Relaxed structures: InN

In InN, every In atom was replaced by Al or Sc. Each began in the structure of InN, and the atoms and the lattice relaxed within its symmetry.

InN (P63mc), relaxed in BLYP (SIESTA):
{"group": "P6_3mc", "cell": {"a": 3.658, "c": 5.937}, "sites": [["In", "2b", "1/3", "2/3", 0.001], ["N", "2b", "1/3", "2/3", 0.379]]}

ScN (P63/mmc), relaxed in LDA (Quantum ESPRESSO):
{"group": "P6_3/mmc", "cell": {"a": 3.661, "c": 4.416}, "sites": [["N", "2c", "1/3", "2/3", 0.25], ["Sc", "2d", "1/3", "2/3", 0.75]]}

ScN (P63mc), held on the lattice of InN, relaxed in LDA (Quantum ESPRESSO):
{"group": "P6_3mc", "cell": {"a": 3.498, "c": 5.654}, "sites": [["N", "2b", "1/3", "2/3", 0.3821], ["Sc", "2b", "1/3", "2/3", 0.9979]]}

ScN (P63mc), held on the lattice of InN, relaxed in BLYP (SIESTA):
{"group": "P6_3mc", "cell": {"a": 3.658, "c": 5.937}, "sites": [["N", "2b", "1/3", "2/3", 0.3826], ["Sc", "2b", "1/3", "2/3", 0.9974]]}
